Monoclinic Pb2AsPS6 from first principles

Pb2AsPS6 was derived from Ba2BiSbS6 (C2/m; itself made from Ba2BiSbO6 by substitution) by replacing Ba by Pb, then replacing Sb by P, then replacing Bi by As.

Quantum ESPRESSO relaxed the cell in PBE, with GBRV 1.5 ultrasoft PBE pseudopotentials, cutoffs of 45 Ry for the orbitals and 360 Ry for the density, and Gaussian smearing of 0.1 eV. That geometry also served for rSCAN (VASP). A copy was also relaxed with the machine-learned potential PET-MAD-S 1.6.

Computing times, on virtual CPUs of a shared server
Method | k-points | One run
PBE (Quantum ESPRESSO) | 6×6×6 | 2.8 min on 8 CPUs
rSCAN (VASP) | 6×6×6 | not given
PET-MAD-S 1.6 | n/a | under 1 s on 1 CPU
One run is the wall time to compute the 10-atom cell from scratch, at fixed geometry with those k-points, plus any analysis of its bands, orbitals and charges, which differs between methods.

A machine-learned potential finds that this structure, once disturbed, distorts and gains at least 251 meV per atom. The density of states is a broadened average over interpolated bands, and can be 20% or more from the value at the Fermi level itself. The formation energy's elemental references include orthorhombic P and the S8 molecule.

The crystal is monoclinic, C2/m (No. 12), with a = 11.360 Å, b = 6.703 Å, c = 6.824 Å, β = 123.5°. Its sites are S 8j (0.0548, 0.258, 0.320), 4i (0.2666, 0, 0.176); P 2d (0, 1/2, 1/2); Pb 4i (0.2437, 0, 0.718); As 2a (0, 0, 0).

Property | PBE | PET-MAD-S 1.6 | rSCAN
Formation energy (eV/atom) | −0.055 | −0.142 | n/a
Volume per atom (Å³) | 21.67 | 21.25 | n/a
Density of states at E_F (states/eV per atom) | 0.44 | n/a | 0.37

It has no band gap in PBE, and the states at the Fermi level are mainly S p.

At 0 K, PET-MAD-S 1.6 finds it unstable, with imaginary vibration at the zone centre (down to 220i cm⁻¹).